Relaxed structures: Co2NiGe2

Hydrostatic pressure was applied to Co2NiGe2. The atoms and the lattice relaxed at each pressure.

Co2NiGe2 (R3m), relaxed in AM05 (VASP):
{"group": "R3m", "cell": {"a": 3.879, "c": 13.399}, "sites": [["Co", "3a", 0, 0, 0.1845], ["Co", "3a", 0, 0, 0.399], ["Ge", "3a", 0, 0, 0.0009], ["Ge", "3a", 0, 0, 0.8034], ["Ni", "3a", 0, 0, 0.6122]]}

Co2NiGe2 (R3m), relaxed in r2SCAN-L (VASP):
{"group": "R3m", "cell": {"a": 3.898, "c": 13.699}, "sites": [["Co", "3a", 0, 0, 0.1821], ["Co", "3a", 0, 0, 0.3984], ["Ge", "3a", 0, 0, 0.0009], ["Ge", "3a", 0, 0, 0.8045], ["Ni", "3a", 0, 0, 0.6141]]}

Co2NiGe2 (R3m), relaxed in HSE12 (our DFT code):
{"group": "R3m", "cell": {"a": 3.827, "c": 13.666}, "sites": [["Co", "3a", 0, 0, 0.1795], ["Co", "3a", 0, 0, 0.3983], ["Ge", "3a", 0, 0, 0.0014], ["Ge", "3a", 0, 0, 0.8064], ["Ni", "3a", 0, 0, 0.6143]]}

Co2NiGe2 (R3m), at 4 GPa, relaxed in r2SCAN (our DFT code):
{"group": "R3m", "cell": {"a": 3.86, "c": 13.38}, "sites": [["Co", "3a", 0, 0, 0.1835], ["Co", "3a", 0, 0, 0.3988], ["Ge", "3a", 0, 0, 0.0006], ["Ge", "3a", 0, 0, 0.8036], ["Ni", "3a", 0, 0, 0.6135]]}

Co2NiGe2 (R3m), at 4 GPa, relaxed in PBEsol (our DFT code):
{"group": "R3m", "cell": {"a": 3.857, "c": 13.297}, "sites": [["Co", "3a", 0, 0, 0.1845], ["Co", "3a", 0, 0, 0.399], ["Ge", "3a", 0, 0, 0.0007], ["Ge", "3a", 0, 0, 0.8033], ["Ni", "3a", 0, 0, 0.6125]]}

Co2NiGe2 (R3m), at 4 GPa, relaxed in AM05 (VASP):
{"group": "R3m", "cell": {"a": 3.859, "c": 13.263}, "sites": [["Co", "3a", 0, 0, 0.1853], ["Co", "3a", 0, 0, 0.3992], ["Ge", "3a", 0, 0, 0.0007], ["Ge", "3a", 0, 0, 0.803], ["Ni", "3a", 0, 0, 0.6117]]}

Co2NiGe2 (R3m), at 4 GPa, relaxed in HSE12 (our DFT code):
{"group": "R3m", "cell": {"a": 3.811, "c": 13.492}, "sites": [["Co", "3a", 0, 0, 0.1807], ["Co", "3a", 0, 0, 0.3985], ["Ge", "3a", 0, 0, 0.0012], ["Ge", "3a", 0, 0, 0.8058], ["Ni", "3a", 0, 0, 0.6138]]}

Co2NiGe2 (R3m), at 8 GPa, relaxed in r2SCAN (our DFT code):
{"group": "R3m", "cell": {"a": 3.842, "c": 13.241}, "sites": [["Co", "3a", 0, 0, 0.1844], ["Co", "3a", 0, 0, 0.3991], ["Ge", "3a", 0, 0, 0.0004], ["Ge", "3a", 0, 0, 0.8032], ["Ni", "3a", 0, 0, 0.6129]]}

Co2NiGe2 (R3m), at 8 GPa, relaxed in PBEsol (our DFT code):
{"group": "R3m", "cell": {"a": 3.839, "c": 13.17}, "sites": [["Co", "3a", 0, 0, 0.1852], ["Co", "3a", 0, 0, 0.3992], ["Ge", "3a", 0, 0, 0.0005], ["Ge", "3a", 0, 0, 0.803], ["Ni", "3a", 0, 0, 0.6121]]}

Co2NiGe2 (R3m), at 8 GPa, relaxed in AM05 (VASP):
{"group": "R3m", "cell": {"a": 3.841, "c": 13.142}, "sites": [["Co", "3a", 0, 0, 0.186], ["Co", "3a", 0, 0, 0.3994], ["Ge", "3a", 0, 0, 0.0005], ["Ge", "3a", 0, 0, 0.8028], ["Ni", "3a", 0, 0, 0.6113]]}

Co2NiGe2 (R3m), at 8 GPa, relaxed in HSE12 (our DFT code):
{"group": "R3m", "cell": {"a": 3.795, "c": 13.344}, "sites": [["Co", "3a", 0, 0, 0.1817], ["Co", "3a", 0, 0, 0.3987], ["Ge", "3a", 0, 0, 0.0009], ["Ge", "3a", 0, 0, 0.8052], ["Ni", "3a", 0, 0, 0.6136]]}

Co2NiGe2 (R3m), at 12 GPa, relaxed in r2SCAN (our DFT code):
{"group": "R3m", "cell": {"a": 3.825, "c": 13.119}, "sites": [["Co", "3a", 0, 0, 0.1851], ["Co", "3a", 0, 0, 0.3993], ["Ge", "3a", 0, 0, 0.0002], ["Ge", "3a", 0, 0, 0.8029], ["Ni", "3a", 0, 0, 0.6125]]}

Co2NiGe2 (R3m), at 12 GPa, relaxed in PBEsol (our DFT code):
{"group": "R3m", "cell": {"a": 3.822, "c": 13.057}, "sites": [["Co", "3a", 0, 0, 0.1859], ["Co", "3a", 0, 0, 0.3994], ["Ge", "3a", 0, 0, 0.0003], ["Ge", "3a", 0, 0, 0.8027], ["Ni", "3a", 0, 0, 0.6117]]}

Co2NiGe2 (R3m), at 12 GPa, relaxed in AM05 (VASP):
{"group": "R3m", "cell": {"a": 3.824, "c": 13.035}, "sites": [["Co", "3a", 0, 0, 0.1866], ["Co", "3a", 0, 0, 0.3996], ["Ge", "3a", 0, 0, 0.0004], ["Ge", "3a", 0, 0, 0.8025], ["Ni", "3a", 0, 0, 0.6109]]}

Co2NiGe2 (R3m), at 12 GPa, relaxed in r2SCAN-L (VASP):
{"group": "R3m", "cell": {"a": 3.841, "c": 13.215}, "sites": [["Co", "3a", 0, 0, 0.1852], ["Co", "3a", 0, 0, 0.3993], ["Ge", "3a", 0, 0, 0.0002], ["Ge", "3a", 0, 0, 0.8032], ["Ni", "3a", 0, 0, 0.6121]]}

Co2NiGe2 (R3m), at 12 GPa, relaxed in HSE12 (our DFT code):
{"group": "R3m", "cell": {"a": 3.78, "c": 13.218}, "sites": [["Co", "3a", 0, 0, 0.1825], ["Co", "3a", 0, 0, 0.3989], ["Ge", "3a", 0, 0, 0.0006], ["Ge", "3a", 0, 0, 0.8047], ["Ni", "3a", 0, 0, 0.6133]]}

Co2NiGe2 (R3m), at 12 GPa, relaxed in HSE06 (our DFT code):
{"group": "R3m", "cell": {"a": 3.795, "c": 13.224}, "sites": [["Co", "3a", 0, 0, 0.183], ["Co", "3a", 0, 0, 0.3989], ["Ge", "3a", 0, 0, 0.0007], ["Ge", "3a", 0, 0, 0.8044], ["Ni", "3a", 0, 0, 0.6131]]}
